KSc2Cl6 (P-31m)

This crystal was built from KSc2Br6 (P-31m) by replacing Br by Cl.

VASP relaxed the cell in r2SCAN, with PBE PAW potentials (Cl, K_sv, Sc_sv), a 450 eV cutoff, Gaussian smearing of 0.1 eV. A copy was also relaxed with PBEsol (Quantum ESPRESSO) and the machine-learned potential PET-OMat-S.

Computing times, on virtual CPUs of a shared Intel Xeon server
Method | k-points | One run
r2SCAN (VASP) | 6×6×5 | not given
r2SCAN (GPAW) | 6×6×5 | 10 min on 8 CPUs
PBEsol (Quantum ESPRESSO) | 6×6×5 | not given
PET-OMat-S | n/a | under 1 s on 1 CPU
One run is the wall time to compute the 9-atom cell from scratch, at fixed geometry with those k-points, plus any analysis of its bands, orbitals and charges, which differs between methods.

The density of states is a broadened average over interpolated bands, and can be 20% or more from the value at the Fermi level itself.

{"space_group": "P-31m (No. 162)", "abc_angstrom": [6.462, 6.462, 7.125], "angles": [90, 90, 120], "sites": [["K", "1a", 0, 0, 0], ["Sc", "2d", 0.3333, 0.6667, 0.5], ["Cl", "6k", 0, 0.3583, 0.294]]}

At 0 K, PET-OMat-S finds it unstable, with imaginary vibration at the zone centre (down to 73i cm⁻¹).

Formation energy (eV/atom): r2SCAN gives −2.315, PBEsol gives −2.116, PET-OMat-S gives −2.226
Volume per atom (Å³): r2SCAN gives 28.63, PBEsol gives 27.94, PET-OMat-S gives 29.77
Density of states at E_F (states/eV per atom): r2SCAN gives 1.03, PBEsol gives 0.93

It has no band gap in r2SCAN, and the states at the Fermi level are mainly Sc d. The hybrid HSE06 in the program VASP has no result, as it failed a test of convergence.